Relaxed structures: YHf2Zr

One point defect at a time was put into YHf2Zr: Hf-on-Zr antisite; Hf vacancy (next to 6 Hf, 2 Y and 4 Zr). The perfect cell has 32 atoms. Its lattice was held, and the atoms relaxed.

YHf2Zr (Pmm2), relaxed in r2SCAN:
{"group": "Pmm2", "cell": {"a": 3.298, "b": 5.187, "c": 5.764}, "sites": [["Hf", "1b", 0, 0.5, 0.3434], ["Hf", "1d", 0.5, 0.5, 0.8168], ["Y", "1a", 0, 0, 0.0036], ["Zr", "1c", 0.5, 0, 0.5028]]}

A neutral Hf-on-Zr antisite in YHf2Zr (Pmm2), 32-atom cell, relaxed in r2SCAN:
{"group": "Imm2", "cell": {"a": 10.373, "b": 13.192, "c": 11.527}, "sites": [["Hf", "2a", 0, 0, 0.2489], ["Hf", "4c", 0.249, 0, 0.0922], ["Hf", "4c", 0.25, 0, 0.592], ["Hf", "8e", 0.2489, 0.1241, 0.3277], ["Hf", "8e", 0.2499, 0.2498, 0.5916], ["Hf", "8e", 0.25, 0.375, 0.3284], ["Y", "4d", 0, 0.1246, 0.4981], ["Y", "4d", 0, 0.125, 0.9987], ["Y", "4d", 0, 0.3751, 0.4983], ["Y", "4d", 0, 0.3752, 0.9978], ["Zr", "2a", 0, 0, 0.7489], ["Zr", "2b", 0, 0.5, 0.2485], ["Zr", "2b", 0, 0.5, 0.7483], ["Zr", "4d", 0, 0.2495, 0.2483], ["Zr", "4d", 0, 0.2502, 0.7486]]}

A neutral Hf-on-Zr antisite in YHf2Zr (Pmm2), 32-atom cell, relaxed in PBEsol:
{"group": "Imm2", "cell": {"a": 10.261, "b": 12.983, "c": 11.332}, "sites": [["Hf", "2b", 0, 0.5, 0.2492], ["Hf", "4c", 0.2491, 0.5, 0.0917], ["Hf", "4c", 0.25, 0.5, 0.5915], ["Hf", "8e", 0.2491, 0.3757, 0.3279], ["Hf", "8e", 0.2499, 0.2502, 0.5912], ["Hf", "8e", 0.25, 0.125, 0.3284], ["Y", "4d", 0, 0.1248, 0.9979], ["Y", "4d", 0, 0.1249, 0.4983], ["Y", "4d", 0, 0.375, 0.9986], ["Y", "4d", 0, 0.3753, 0.4981], ["Zr", "2a", 0, 0, 0.2488], ["Zr", "2a", 0, 0, 0.7486], ["Zr", "2b", 0, 0.5, 0.7492], ["Zr", "4d", 0, 0.2498, 0.7488], ["Zr", "4d", 0, 0.2504, 0.2487]]}

A neutral Hf vacancy (next to 6 Hf, 2 Y and 4 Zr) in YHf2Zr (Pmm2), 32-atom cell, relaxed in r2SCAN:
{"group": "Imm2", "cell": {"a": 10.373, "b": 13.192, "c": 11.527}, "sites": [["Hf", "2a", 0, 0, 0.0806], ["Hf", "2b", 0, 0.5, 0.0827], ["Hf", "2b", 0, 0.5, 0.5789], ["Hf", "4d", 0, 0.1232, 0.3378], ["Hf", "4d", 0, 0.1322, 0.8507], ["Hf", "4d", 0, 0.248, 0.0803], ["Hf", "4d", 0, 0.2558, 0.5834], ["Hf", "4d", 0, 0.3735, 0.8435], ["Hf", "4d", 0, 0.3788, 0.3401], ["Y", "4c", 0.2321, 0, 0.7389], ["Y", "4c", 0.2475, 0.5, 0.7483], ["Y", "8e", 0.2474, 0.2495, 0.2481], ["Zr", "8e", 0.2468, 0.3731, 0.9966], ["Zr", "8e", 0.2496, 0.377, 0.497]]}

A neutral Hf vacancy (next to 6 Hf, 2 Y and 4 Zr) in YHf2Zr (Pmm2), 32-atom cell, relaxed in PBEsol:
{"group": "Imm2", "cell": {"a": 10.261, "b": 12.983, "c": 11.332}, "sites": [["Hf", "2a", 0, 0, 0.0817], ["Hf", "2b", 0, 0.5, 0.0839], ["Hf", "2b", 0, 0.5, 0.5804], ["Hf", "4d", 0, 0.1232, 0.3399], ["Hf", "4d", 0, 0.1317, 0.8516], ["Hf", "4d", 0, 0.2481, 0.0805], ["Hf", "4d", 0, 0.2543, 0.5828], ["Hf", "4d", 0, 0.3738, 0.8439], ["Hf", "4d", 0, 0.38, 0.3394], ["Y", "4c", 0.2298, 0, 0.7374], ["Y", "4c", 0.2483, 0.5, 0.7483], ["Y", "8e", 0.2472, 0.2497, 0.2475], ["Zr", "8e", 0.2468, 0.3733, 0.9964], ["Zr", "8e", 0.2492, 0.3774, 0.4964]]}
